Relaxed structures: Ba4Sn3O10

In Ba4Sn3O10, every Sn atom was replaced by Si, Ge or Pb. Each began in the structure of Ba4Sn3O10, and the atoms and the lattice relaxed within its symmetry.

Ba4Sn3O10 (I4/mmm), relaxed in SOGGA (VASP):
{"group": "I4/mmm", "cell": {"a": 4.127, "c": 29.571}, "sites": [["Ba", "4e", 0, 0, 0.2969], ["Ba", "4e", 0, 0, 0.4311], ["O", "4c", 0, 0.5, 0], ["O", "4e", 0, 0, 0.0695], ["O", "4e", 0, 0, 0.2092], ["O", "8g", 0, 0.5, 0.1383], ["Sn", "2a", 0, 0, 0], ["Sn", "4e", 0, 0, 0.1395]]}

Ba4Si3O10 (I4/mmm), unstable to distortion according to a learned potential, relaxed in SOGGA (VASP):
{"group": "I4/mmm", "cell": {"a": 3.8, "c": 27.931}, "sites": [["Ba", "4e", 0, 0, 0.2991], ["Ba", "4e", 0, 0, 0.4332], ["O", "4c", 0, 0.5, 0], ["O", "4e", 0, 0, 0.0665], ["O", "4e", 0, 0, 0.1965], ["O", "8g", 0, 0.5, 0.1342], ["Si", "2a", 0, 0, 0], ["Si", "4e", 0, 0, 0.1337]]}

Ba4Ge3O10 (I4/mmm), relaxed in SOGGA (VASP):
{"group": "I4/mmm", "cell": {"a": 3.924, "c": 28.508}, "sites": [["Ba", "4e", 0, 0, 0.2985], ["Ba", "4e", 0, 0, 0.4323], ["Ge", "2a", 0, 0, 0], ["Ge", "4e", 0, 0, 0.1363], ["O", "4c", 0, 0.5, 0], ["O", "4e", 0, 0, 0.0679], ["O", "4e", 0, 0, 0.2021], ["O", "8g", 0, 0.5, 0.1364]]}

Ba4Pb3O10 (I4/mmm), unstable to distortion according to a learned potential, relaxed in SOGGA (VASP):
{"group": "I4/mmm", "cell": {"a": 4.288, "c": 30.099}, "sites": [["Ba", "4e", 0, 0, 0.2971], ["Ba", "4e", 0, 0, 0.4304], ["O", "4c", 0, 0.5, 0], ["O", "4e", 0, 0, 0.071], ["O", "4e", 0, 0, 0.2135], ["O", "8g", 0, 0.5, 0.1403], ["Pb", "2a", 0, 0, 0], ["Pb", "4e", 0, 0, 0.1422]]}

Ba4Ge3O10 (I4/mmm), held on the lattice of Ba4Sn3O10, relaxed in SOGGA (VASP):
{"group": "I4/mmm", "cell": {"a": 4.128, "c": 29.57}, "sites": [["Ba", "4e", 0, 0, 0.3105], ["Ba", "4e", 0, 0, 0.4362], ["Ge", "2a", 0, 0, 0], ["Ge", "4e", 0, 0, 0.1296], ["O", "4c", 0, 0.5, 0], ["O", "4e", 0, 0, 0.0645], ["O", "4e", 0, 0, 0.1917], ["O", "8g", 0, 0.5, 0.1295]]}
